Computed properties of Mn2Fe4SnSi (P4/nmm)

This crystal was derived from MnFe2Si (Fm-3m) by making a 2 + 2 superlattice of Si and Sn (001) planes.

We optimised the atoms and lattice with plane-wave PBEsol in VASP, keeping the symmetry. For comparison we relaxed it with the machine-learned potential PET-OMat-S.

Computing times, on virtual CPUs of a shared Intel Xeon server
Method | k-points | One run
PBEsol (VASP) | 8×8×3 | not given
rMS-RPBEl (VASP) | 8×8×3 | not given
r2SCAN (GPAW) | 8×8×3 | 16 min on 8 CPUs
PET-OMat-S | n/a | under 1 s on 1 CPU
PBEsol+DMFT (w2dynamics) | 10×10×4 | not given
One run is the wall time to compute the 16-atom cell from scratch, at fixed geometry with those k-points, plus any analysis of its bands, orbitals and charges, which differs between methods. DMFT's k-points and times are for primitive cells, which can have fewer atoms, and one run covers its bands and all the iterations of its loop.

The formation energy's elemental references include antiferromagnetic fcc Mn. The anisotropy is the energy with the spins across an axis, as a mean over such directions, less that with them along it. Here that axis is the crystal's main axis of symmetry. It is the spin-orbit part alone, with no dipolar or shape energy, for a perfectly ordered crystal at 0 K, from the magnetic force theorem on a finer k-mesh than the one listed (in the first method, 16×16×6). In tests on 17 metals, PBEsol gave the measured sign for 16, but came within a factor of two for only 10. Bulk Mn2Fe4SnSi (2 + 2 superlattice) was computed with parallel spins. At its relaxed geometry under PBEsol, one antiparallel start ends about 35 meV per magnetic atom higher, and no other order was tried.

Tetragonal, P4/nmm (No. 129, origin choice 1), with a = 3.962 Å, c = 11.828 Å
Sn 2c (1/2, 0, 0.3643)
Si 2c (0, 1/2, 0.1163)
Mn 2c (0, 1/2, 0.3681), 2c (1/2, 0, 0.1151)
Fe 2b (0, 0, 1/2), 2a (0, 0, 0), 4f (0, 0, 0.2247)

Property | Method and value
Formation energy (eV/atom) | PBEsol gives −0.172, PET-OMat-S gives −0.125
Spin moment per atom (μB) | PBEsol gives 0.79
Volume per atom (Å³) | PBEsol gives 11.61, PET-OMat-S gives 12.06
Magnetocrystalline anisotropy (positive for an easy axis), in meV/atom | PBEsol gives 0.007

It has no band gap in PBEsol, and the states at the Fermi level are mainly Fe d and Mn d. r2SCAN in the program GPAW disagrees on the spin moment per atom, giving 1.54 μB. Dynamical mean-field theory (PBEsol+DMFT in w2dynamics; U = 6.6 eV and J = 0.82 eV on Fe d; U = 6 eV and J = 0.76 eV on Mn d) describes the paramagnet at 600 K. Such results depend on U and J. The paramagnet is a bad metal, in which d electrons of Mn scatter too strongly to form quasiparticles, so it has no mass enhancement. It has unscreened d moments of up to 3.0 μB.

At 0 K, PET-OMat-S finds no imaginary vibration in a supercell of 64 atoms.